Relaxed structures: HfZr2O6

A uniaxial stress strained HfZr2O6 along [100]. Positive strain is tensile. Indices refer to the conventional cell of the ordered crystal (C2). On the hexagonal axes of the simpler crystal in which Zr and Hf aren't told apart, [100] is of the type <10-10>. The atoms and the rest of the lattice relaxed, so that the only stress is the imposed one.

HfZr2O6 (C2), -2.4% uniaxial strain along [100], relaxed in PBEsol (VASP):
{"group": "C2", "cell": {"a": 10.411, "b": 6.234, "c": 6.847, "beta": 90.2}, "sites": [["Hf", "2b", 0, 0.4971, 0.5], ["O", "4c", 0.1008, 0.6741, 0.3263], ["O", "4c", 0.1111, 0.3202, 0.6596], ["O", "4c", 0.213, 0.0055, 0.0031], ["Zr", "4c", 0.2472, 0.7517, 0.1637]]}

HfZr2O6 (C2), -1.2% uniaxial strain along [100], relaxed in PBEsol (VASP):
{"group": "C2", "cell": {"a": 10.539, "b": 6.211, "c": 6.811, "beta": 90.1}, "sites": [["Hf", "2b", 0, 0.4969, 0.5], ["O", "4c", 0.1023, 0.6741, 0.3283], ["O", "4c", 0.1103, 0.3202, 0.6605], ["O", "4c", 0.2136, 0.0056, 0.0037], ["Zr", "4c", 0.2478, 0.7516, 0.1655]]}

HfZr2O6 (C2), +1.2% uniaxial strain along [100], relaxed in PBEsol (VASP):
{"group": "C2", "cell": {"a": 10.794, "b": 6.17, "c": 6.737, "beta": 90.11}, "sites": [["Hf", "2b", 0, 0.5019, 0.5], ["O", "4c", 0.1064, 0.3249, 0.6661], ["O", "4c", 0.1075, 0.6785, 0.336], ["O", "4c", 0.2148, 0.9966, 0.9969], ["Zr", "4c", 0.2497, 0.2491, 0.8308]]}

HfZr2O6 (C2), +1.2% uniaxial strain along [100], relaxed in PBE (CP2K):
{"group": "C2", "cell": {"a": 10.853, "b": 6.218, "c": 6.786, "beta": 90.0}, "sites": [["Hf", "2b", 0, 0.4997, 0.5], ["O", "4c", 0.1068, 0.6744, 0.3357], ["O", "4c", 0.1072, 0.3253, 0.664], ["O", "4c", 0.2148, 0.0003, 0.0002], ["Zr", "4c", 0.2498, 0.7501, 0.1696]]}

HfZr2O6 (C2), +2.4% uniaxial strain along [100], relaxed in PBEsol (VASP):
{"group": "C2", "cell": {"a": 10.923, "b": 6.148, "c": 6.695, "beta": 90.15}, "sites": [["Hf", "2b", 0, 0.5018, 0.5], ["O", "4c", 0.1071, 0.3249, 0.6649], ["O", "4c", 0.1073, 0.6784, 0.3359], ["O", "4c", 0.2153, 0.9967, 0.9968], ["Zr", "4c", 0.25, 0.2492, 0.8289]]}

HfZr2O6 (C2), +2.4% uniaxial strain along [100], relaxed in PBE (CP2K):
{"group": "C2", "cell": {"a": 10.981, "b": 6.196, "c": 6.743, "beta": 90.01}, "sites": [["Hf", "2b", 0, 0.4998, 0.5], ["O", "4c", 0.107, 0.6745, 0.336], ["O", "4c", 0.1075, 0.3253, 0.6632], ["O", "4c", 0.2154, 0.0002, 0.0001], ["Zr", "4c", 0.2499, 0.7501, 0.1715]]}

HfZr2O6 (C2), +2.4% uniaxial strain along [100], other dimensions held, relaxed in PBEsol (VASP):
{"group": "C2", "cell": {"a": 10.922, "b": 6.19, "c": 6.777, "beta": 90.01}, "sites": [["Hf", "2b", 0, 0.5001, 0.5], ["O", "4c", 0.1079, 0.3261, 0.6647], ["O", "4c", 0.1081, 0.6742, 0.3356], ["O", "4c", 0.2172, 0.9997, 0.9997], ["Zr", "4c", 0.25, 0.2499, 0.8297]]}
